Relaxed structures: Pt7Ag5

In Pt7Ag5, one Pt atom in 21 (site 1 of 5) was replaced by Zn or Au. All runs used one cell of 36 atoms, in which the atoms and the lattice relaxed.

Pt7Ag5 (Pmm2), relaxed in r2SCAN:
{"group": "Pmm2", "cell": {"a": 2.776, "b": 8.456, "c": 8.152}, "sites": [["Ag", "1d", 0.5, 0.5, 0.2272], ["Ag", "2g", 0, 0.3353, 0.9734], ["Ag", "2h", 0.5, 0.1607, 0.7331], ["Pt", "1a", 0, 0, 0.0001], ["Pt", "1a", 0, 0, 0.4741], ["Pt", "1d", 0.5, 0.5, 0.7116], ["Pt", "2g", 0, 0.3303, 0.4778], ["Pt", "2h", 0.5, 0.1709, 0.2346]]}

Pt7Ag5 (Pmm2), relaxed in PBEsol:
{"group": "Pmm2", "cell": {"a": 2.76, "b": 8.388, "c": 8.064}, "sites": [["Ag", "1d", 0.5, 0.5, 0.2274], ["Ag", "2g", 0, 0.3351, 0.9742], ["Ag", "2h", 0.5, 0.1614, 0.7326], ["Pt", "1a", 0, 0, 0.4742], ["Pt", "1a", 0, 0, 0.9972], ["Pt", "1d", 0.5, 0.5, 0.7138], ["Pt", "2g", 0, 0.3309, 0.4782], ["Pt", "2h", 0.5, 0.1701, 0.2341]]}

Pt7Ag5 (Pmm2), relaxed in HSE06:
{"group": "Pmm2", "cell": {"a": 2.771, "b": 8.452, "c": 8.172}, "sites": [["Ag", "1d", 0.5, 0.5, 0.228], ["Ag", "2g", 0, 0.3349, 0.9731], ["Ag", "2h", 0.5, 0.1608, 0.7329], ["Pt", "1a", 0, 0, 0.0023], ["Pt", "1a", 0, 0, 0.4747], ["Pt", "1d", 0.5, 0.5, 0.7093], ["Pt", "2g", 0, 0.3298, 0.4769], ["Pt", "2h", 0.5, 0.1706, 0.2353]]}

Zn substituting for Pt (site 1 of 5) in Pt7Ag5 (Pmm2), 1 in 21, relaxed in r2SCAN:
{"group": "Pmm2", "cell": {"a": 8.319, "b": 8.438, "c": 8.16}, "sites": [["Ag", "1d", 0.5, 0.5, 0.227], ["Ag", "2f", 0.1667, 0.5, 0.2275], ["Ag", "2g", 0, 0.3328, 0.9732], ["Ag", "2h", 0.5, 0.1606, 0.7332], ["Ag", "4i", 0.1665, 0.1607, 0.7318], ["Ag", "4i", 0.3331, 0.3346, 0.9742], ["Pt", "1a", 0, 0, 0.4735], ["Pt", "1d", 0.5, 0.5, 0.7143], ["Pt", "2e", 0.3281, 0, 0.9968], ["Pt", "2e", 0.3339, 0, 0.4723], ["Pt", "2f", 0.1665, 0.5, 0.7133], ["Pt", "2g", 0, 0.3307, 0.4776], ["Pt", "2h", 0.5, 0.1691, 0.2322], ["Pt", "4i", 0.1647, 0.1704, 0.2338], ["Pt", "4i", 0.3344, 0.3312, 0.4787], ["Zn", "1a", 0, 0, 0.0106]]}

Zn substituting for Pt (site 1 of 5) in Pt7Ag5 (Pmm2), 1 in 21, relaxed in PBEsol:
{"group": "Pmm2", "cell": {"a": 8.273, "b": 8.367, "c": 8.075}, "sites": [["Ag", "1d", 0.5, 0.5, 0.2272], ["Ag", "2f", 0.1666, 0.5, 0.2275], ["Ag", "2g", 0, 0.3325, 0.9743], ["Ag", "2h", 0.5, 0.1614, 0.7326], ["Ag", "4i", 0.1664, 0.1613, 0.7318], ["Ag", "4i", 0.3331, 0.3344, 0.975], ["Pt", "1a", 0, 0, 0.4736], ["Pt", "1d", 0.5, 0.5, 0.7161], ["Pt", "2e", 0.3295, 0, 0.9944], ["Pt", "2e", 0.3338, 0, 0.4728], ["Pt", "2f", 0.1666, 0.5, 0.7155], ["Pt", "2g", 0, 0.3312, 0.4781], ["Pt", "2h", 0.5, 0.1687, 0.2324], ["Pt", "4i", 0.1649, 0.1693, 0.2334], ["Pt", "4i", 0.3341, 0.3317, 0.4789], ["Zn", "1a", 0, 0, 0.0034]]}

Zn substituting for Pt (site 1 of 5) in Pt7Ag5 (Pmm2), 1 in 21, relaxed in HSE06:
{"group": "Pmm2", "cell": {"a": 8.315, "b": 8.434, "c": 8.181}, "sites": [["Ag", "1d", 0.5, 0.5, 0.2277], ["Ag", "2f", 0.167, 0.5, 0.2283], ["Ag", "2g", 0, 0.3328, 0.9728], ["Ag", "2h", 0.5, 0.1607, 0.733], ["Ag", "4i", 0.167, 0.1612, 0.7306], ["Ag", "4i", 0.333, 0.3342, 0.9741], ["Pt", "1a", 0, 0, 0.4743], ["Pt", "1d", 0.5, 0.5, 0.713], ["Pt", "2e", 0.3279, 0, 0.9996], ["Pt", "2e", 0.3342, 0, 0.4722], ["Pt", "2f", 0.1662, 0.5, 0.7113], ["Pt", "2g", 0, 0.3303, 0.476], ["Pt", "2h", 0.5, 0.1687, 0.2323], ["Pt", "4i", 0.1642, 0.1705, 0.2352], ["Pt", "4i", 0.3351, 0.3313, 0.4784], ["Zn", "1a", 0, 0, 0.0129]]}

Au substituting for Pt (site 1 of 5) in Pt7Ag5 (Pmm2), 1 in 21, relaxed in r2SCAN:
{"group": "Pmm2", "cell": {"a": 8.343, "b": 8.451, "c": 8.175}, "sites": [["Ag", "1d", 0.5, 0.5, 0.2267], ["Ag", "2f", 0.1668, 0.5, 0.2274], ["Ag", "2g", 0, 0.3357, 0.9736], ["Ag", "2h", 0.5, 0.1609, 0.7333], ["Ag", "4i", 0.1679, 0.1618, 0.7304], ["Ag", "4i", 0.333, 0.3346, 0.9741], ["Au", "1a", 0, 0, 0.9912], ["Pt", "1a", 0, 0, 0.4737], ["Pt", "1d", 0.5, 0.5, 0.7129], ["Pt", "2e", 0.3342, 0, 0.4736], ["Pt", "2e", 0.3354, 0, 0.0005], ["Pt", "2f", 0.1668, 0.5, 0.7128], ["Pt", "2g", 0, 0.3313, 0.4779], ["Pt", "2h", 0.5, 0.171, 0.2349], ["Pt", "4i", 0.1665, 0.1715, 0.2368], ["Pt", "4i", 0.3341, 0.3315, 0.4784]]}

Au substituting for Pt (site 1 of 5) in Pt7Ag5 (Pmm2), 1 in 21, relaxed in PBEsol:
{"group": "Pmm2", "cell": {"a": 8.293, "b": 8.382, "c": 8.087}, "sites": [["Ag", "1d", 0.5, 0.5, 0.2268], ["Ag", "2f", 0.1667, 0.5, 0.2275], ["Ag", "2g", 0, 0.3354, 0.9745], ["Ag", "2h", 0.5, 0.1616, 0.7326], ["Ag", "4i", 0.1678, 0.1624, 0.7302], ["Ag", "4i", 0.333, 0.3345, 0.9749], ["Au", "1a", 0, 0, 0.9894], ["Pt", "1a", 0, 0, 0.4738], ["Pt", "1d", 0.5, 0.5, 0.715], ["Pt", "2e", 0.3341, 0, 0.4738], ["Pt", "2e", 0.3354, 0, 0.9974], ["Pt", "2f", 0.1668, 0.5, 0.7148], ["Pt", "2g", 0, 0.3318, 0.4784], ["Pt", "2h", 0.5, 0.1701, 0.2345], ["Pt", "4i", 0.1667, 0.1705, 0.2362], ["Pt", "4i", 0.334, 0.3319, 0.4787]]}

Au substituting for Pt (site 1 of 5) in Pt7Ag5 (Pmm2), 1 in 21, relaxed in HSE06:
{"group": "Pmm2", "cell": {"a": 8.333, "b": 8.445, "c": 8.195}, "sites": [["Ag", "1d", 0.5, 0.5, 0.2277], ["Ag", "2f", 0.1669, 0.5, 0.2283], ["Ag", "2g", 0, 0.3355, 0.9732], ["Ag", "2h", 0.5, 0.161, 0.7332], ["Ag", "4i", 0.1679, 0.162, 0.7299], ["Ag", "4i", 0.333, 0.3342, 0.974], ["Au", "1a", 0, 0, 0.9929], ["Pt", "1a", 0, 0, 0.4745], ["Pt", "1d", 0.5, 0.5, 0.7109], ["Pt", "2e", 0.3343, 0, 0.4739], ["Pt", "2e", 0.3351, 0, 0.003], ["Pt", "2f", 0.1667, 0.5, 0.7103], ["Pt", "2g", 0, 0.3308, 0.4766], ["Pt", "2h", 0.5, 0.1705, 0.2354], ["Pt", "4i", 0.1661, 0.1713, 0.2378], ["Pt", "4i", 0.3344, 0.3311, 0.4778]]}
